Orthorhombic SnSiO4 from first principles

SnSiO4 was derived from GeSiO4 (C2221; itself made from SiO2 by substitution) by replacing Ge by Sn.

How was it computed?
The geometry is from PBE (our DFT code, 420 eV cutoff) under symmetry constraints. Single-point runs followed with the hybrid HSE06@PBE (GPAW). Values from the machine-learned potential MACE-MPA-0 follow a separate relaxation.

Computing times, on virtual CPUs of a shared Intel Xeon (Granite Rapids) server
Method | k-points | One run
PBE (our DFT code) | 5×5×4 | 83 s on 1 CPU
HSE06@PBE (GPAW) | 3×3×2 | not given
MACE-MPA-0 | n/a | under 1 s on 1 CPU
One run is the wall time to compute the 12-atom cell from scratch, at fixed geometry with those k-points, plus any analysis of its bands, orbitals and charges, which differs between methods.

What does the calculation predict?
Property | PBE | HSE06@PBE | MACE-MPA-0
Band gap (eV) | 2.97 | 4.75 | n/a
Formation energy (eV/atom) | −2.028 | n/a | −2.217
Volume per atom (Å³) | 17.50 | n/a | 17.93
Bulk modulus (GPa) | 13 | n/a | 19

In PBE the gap is direct; the valence edge is mainly O p; the conduction edge is mainly Sn s and O p. PBEsol in the program GPAW disagrees on the volume per atom, giving 16.14 Å³. The force field rigid-ion Morse has no result, as it relaxes the crystal to another structure.

What is known of its stability?
At 0 K, PBE finds no imaginary vibration at the zone centre.

Where are the atoms?
The crystal is orthorhombic (C2221). Its primitive cell in fractional coordinates:
a, b, c = 5.265, 5.265, 7.577 Å; α, β, γ = 90°, 90°, 90.06°
O 0.2367 0.8828 0.0354
O 0.7633 0.1172 0.5354
O 0.1172 0.7633 0.4646
O 0.3345 0.2756 0.8202
O 0.8828 0.2367 0.9646
O 0.2756 0.3345 0.1798
O 0.7244 0.6655 0.6798
O 0.6655 0.7244 0.3202
Si 0.8138 0.8138 0.5
Si 0.1862 0.1862 0
Sn 0.3093 0.6907 0.25
Sn 0.6907 0.3093 0.75